Relaxed structures: SnGeSi3

Biaxial strain was applied to SnGeSi3 in the (0001) plane. Positive strain is tensile. The atoms and the rest of the lattice relaxed, so that the only stress is the imposed one.

SnGeSi3 (R3m), -1% biaxial strain in the (0001) plane, relaxed in PBEsol (VASP):
{"group": "R3m", "cell": {"a": 3.988, "c": 49.719}, "sites": [["Ge", "3a", 0, 0, 0.097], ["Ge", "3a", 0, 0, 0.3049], ["Si", "3a", 0, 0, 0.0485], ["Si", "3a", 0, 0, 0.4458], ["Si", "3a", 0, 0, 0.6536], ["Si", "3a", 0, 0, 0.7009], ["Si", "3a", 0, 0, 0.8515], ["Si", "3a", 0, 0, 0.8982], ["Sn", "3a", 0, 0, 0.2519], ["Sn", "3a", 0, 0, 0.4978]]}

SnGeSi3 (R3m), +1% biaxial strain in the (0001) plane, relaxed in PBEsol (VASP):
{"group": "R3m", "cell": {"a": 4.068, "c": 49.264}, "sites": [["Ge", "3a", 0, 0, 0.6951], ["Ge", "3a", 0, 0, 0.9027], ["Si", "3a", 0, 0, 0.1015], ["Si", "3a", 0, 0, 0.1488], ["Si", "3a", 0, 0, 0.299], ["Si", "3a", 0, 0, 0.3468], ["Si", "3a", 0, 0, 0.5543], ["Si", "3a", 0, 0, 0.9516], ["Sn", "3a", 0, 0, 0.5017], ["Sn", "3a", 0, 0, 0.7487]]}

SnGeSi3 (R3m), +2% biaxial strain in the (0001) plane, relaxed in PBEsol (VASP):
{"group": "R3m", "cell": {"a": 4.109, "c": 49.065}, "sites": [["Ge", "3a", 0, 0, 0.695], ["Ge", "3a", 0, 0, 0.9025], ["Si", "3a", 0, 0, 0.1014], ["Si", "3a", 0, 0, 0.1489], ["Si", "3a", 0, 0, 0.2989], ["Si", "3a", 0, 0, 0.3469], ["Si", "3a", 0, 0, 0.5543], ["Si", "3a", 0, 0, 0.9517], ["Sn", "3a", 0, 0, 0.5014], ["Sn", "3a", 0, 0, 0.749]]}

SnGeSi3 (R3m), +2% biaxial strain in the (0001) plane, other dimensions held, relaxed in PBEsol (VASP):
{"group": "R3m", "cell": {"a": 4.109, "c": 49.481}, "sites": [["Ge", "3a", 0, 0, 0.6952], ["Ge", "3a", 0, 0, 0.9026], ["Si", "3a", 0, 0, 0.1015], ["Si", "3a", 0, 0, 0.1488], ["Si", "3a", 0, 0, 0.299], ["Si", "3a", 0, 0, 0.3468], ["Si", "3a", 0, 0, 0.5542], ["Si", "3a", 0, 0, 0.9516], ["Sn", "3a", 0, 0, 0.5014], ["Sn", "3a", 0, 0, 0.7489]]}
